Computed properties of MgNb2Pt4Zn (R-3m)

This crystal was derived from MgHf2Pt4Zn (R-3m) by replacing Hf by Nb.

How was it computed?
r2SCAN: meta-GGA DFT (our DFT code), gave the structure
HSE06: hybrid DFT (our DFT code), at the r2SCAN geometry
PBEsol: plane-wave DFT (our DFT code), relaxed for itself
PET-OMat-S: machine-learned potential, relaxed for itself

Computing times, on virtual CPUs of a shared AMD EPYC server
Method | k-points | One run
r2SCAN (our DFT code) | 9×9×9 | 60 s on 1 CPU
r2SCAN (VASP) | 9×9×9 | not given
PBEsol (our DFT code) | 9×9×9 | 50 s on 1 CPU
MS-PBEl (VASP) | 9×9×9 | not given
r2SCAN+SOC (our DFT code) | 9×9×9 | 2.1 min on 2 CPUs
HSE06 (our DFT code) | 7×7×7 | 35 s on 8 CPUs
PET-OMat-S | n/a | under 1 s on 1 CPU
PBEsol+DMFT (w2dynamics) | 10×10×10 | not given
One run is the wall time to compute the 8-atom cell from scratch, at fixed geometry with those k-points, plus any analysis of its bands, orbitals and charges, which differs between methods. DMFT's k-points and times are for primitive cells, which can have fewer atoms, and one run covers its bands and all the iterations of its loop.

A machine-learned potential finds that this structure, once disturbed, distorts and gains at least 34 meV per atom. HSE06 tends to make a metal's bands too wide and its moments too large, so a GGA is often nearer to measurement. The density of states is a broadened average over interpolated bands, and can be 20% or more from the value at the Fermi level itself.

Where are the atoms?
Trigonal, R-3m (No. 166, hexagonal axes), with a = 4.518 Å, c = 21.850 Å
Mg 3a (0, 0, 0)
Zn 3b (0, 0, 1/2)
Nb 6c (0, 0, 0.2461)
Pt 6c (0, 0, 0.1185), 6c (0, 0, 0.3773)

What is known of its stability?
At 0 K, PBEsol finds it unstable, with imaginary vibration at the zone centre (down to 43i cm⁻¹).

What does the calculation predict?
Property | Method and value
Formation energy (eV/atom) | r2SCAN gives −0.583, PBEsol gives −0.509, PET-OMat-S gives −0.524
Volume per atom (Å³) | r2SCAN gives 16.10, PBEsol gives 15.82, PET-OMat-S gives 16.45
Density of states at E_F (states/eV per atom) | r2SCAN gives 0.63, HSE06 gives 0.47, PBEsol gives 0.72
Highest phonon at Γ (cm⁻¹) | PBEsol gives 355, PET-OMat-S gives 326

It has no band gap in r2SCAN, and the states at the Fermi level are mainly Nb d and Pt d. It has none in HSE06 either. Dynamical mean-field theory (PBEsol+DMFT in w2dynamics; U = 3 eV and J = 0.48 eV on Nb d) describes the paramagnet at 600 K. Such results depend on U and J. The paramagnet is a Fermi liquid. It has a mass enhancement of 1.1 and no large unscreened d moment.